Relaxed structures: Na2NiO2

The crystal structure of Na2NiO2 was changed from Cmc21 to Immm or I4/mmm. The composition was held, and the atoms and the lattice relaxed within each structure's symmetry.

Na2NiO2 (Cmc21), relaxed in PBE (VASP):
{"group": "Cmc2_1", "cell": {"a": 2.851, "b": 10.168, "c": 8.418}, "sites": [["Na", "4a", 0, 0.1487, 0.3307], ["Na", "4a", 0, 0.3962, 0.153], ["Ni", "4a", 0, 0.1221, 0.9983], ["O", "4a", 0, 0.2798, 0.5919], ["O", "4a", 0, 0.478, 0.4114]]}

Na2NiO2 (Cmc21), relaxed in AM05 (SIESTA):
{"group": "Cmc2_1", "cell": {"a": 2.823, "b": 10.031, "c": 8.395}, "sites": [["Na", "4a", 0, 0.1511, 0.331], ["Na", "4a", 0, 0.3983, 0.1525], ["Ni", "4a", 0, 0.1221, 0.9981], ["O", "4a", 0, 0.2811, 0.5928], ["O", "4a", 0, 0.4772, 0.4109]]}

Na2NiO2 (Immm), relaxed in PBE (VASP):
{"group": "Immm", "cell": {"a": 2.875, "b": 4.611, "c": 9.561}, "sites": [["Na", "4i", 0, 0, 0.3238], ["Ni", "2a", 0, 0, 0], ["O", "4j", 0, 0.5, 0.3695]]}

Na2NiO2 (I4/mmm), spin-polarized, relaxed in PBE (VASP):
{"group": "I4/mmm", "cell": {"a": 4.481, "c": 9.77}, "sites": [["Na", "4d", 0, 0.5, 0.25], ["Ni", "2b", 0, 0, 0.5], ["O", "4e", 0, 0, 0.3258]]}

Na2NiO2 (I4/mmm), spin-polarized, relaxed in AM05 (SIESTA):
{"group": "I4/mmm", "cell": {"a": 4.53, "c": 9.271}, "sites": [["Na", "4d", 0, 0.5, 0.25], ["Ni", "2b", 0, 0, 0.5], ["O", "4e", 0, 0, 0.3178]]}
